Hf3TiC2N2 (P4/mmm)

Hf3TiC2N2 was modelled from Hf3ZrC2N2 (P4/mmm; itself made from HfN by substitution) by replacing Zr by Ti.

r2SCAN: meta-GGA DFT, gave the structure
PBEsol: plane-wave DFT, relaxed for itself

Computing times, on virtual CPUs of a shared Intel Xeon server
Method | k-points | One run
r2SCAN | 13×13×5 | 1.8 min on 1 CPU
PBEsol | 13×13×5 | 63 s on 1 CPU
r2SCAN+SOC | 13×13×5 | 2.5 min on 2 CPUs
HSE06 | 11×11×4 | 56 s on 8 CPUs
PBEsol+DMFT (w2dynamics) | 14×14×6 | not given
One run is the wall time to compute the 8-atom cell from scratch, at fixed geometry with those k-points, plus any analysis of its bands, orbitals and charges, which differs between methods. DMFT's k-points and times are for primitive cells, which can have fewer atoms, and one run covers its bands and all the iterations of its loop.

The formation energy's elemental references include diamond-cubic C. The resistivity is only the part that phonons cause in a perfect, ordered crystal, by the Boltzmann equation with harmonic phonons and no thermal expansion. In tests, half of 74 compounds measured 1.1 to 2 times r2SCAN's value, or 1.2 to 2.1 times PBEsol's, in part from their defects. A quarter measured more, carbides often several times as much, and a few about a third less than was computed. Spin-orbit coupling is left out, and can matter with Hf: in tests with Ta, W, Re, Ir and Pt, leaving it out put the resistivity 4 to 36% low. The mean over directions is the inverse of the mean conductivity, and is near a polycrystal's value.

{"space_group": "P4/mmm (No. 123)", "abc_angstrom": [3.191, 3.191, 9.066], "angles": [90, 90, 90], "sites": [["C", "1b", 0, 0, 0.5], ["C", "1a", 0, 0, 0], ["N", "2h", 0.5, 0.5, 0.2465], ["Ti", "1c", 0.5, 0.5, 0], ["Hf", "2g", 0, 0, 0.2425], ["Hf", "1d", 0.5, 0.5, 0.5]]}

Property | Method and value
Formation energy (eV/atom) | r2SCAN gives −1.545, PBEsol gives −1.463
Volume per atom (Å³) | r2SCAN gives 11.54, PBEsol gives 11.32
Resistivity from phonons at 300 K (mean over directions), in μΩ cm | r2SCAN gives 20.1, PBEsol gives 16.7
Bulk modulus (GPa) | PBEsol gives 267

It has no band gap in r2SCAN, and the states at the Fermi level are mainly Hf d and Ti d. It has none in HSE06 either. Dynamical mean-field theory (PBEsol+DMFT in w2dynamics; U = 4.6 eV and J = 0.57 eV on Ti d; a static U of 6 eV on N p) describes the paramagnet at 600 K. Such results depend on U and J, and some true Mott insulators stay metals. The paramagnet is a Fermi liquid. It has a mass enhancement of 1.1 and no large unscreened d moment.

At 0 K, r2SCAN finds no imaginary vibration in a supercell of 256 atoms.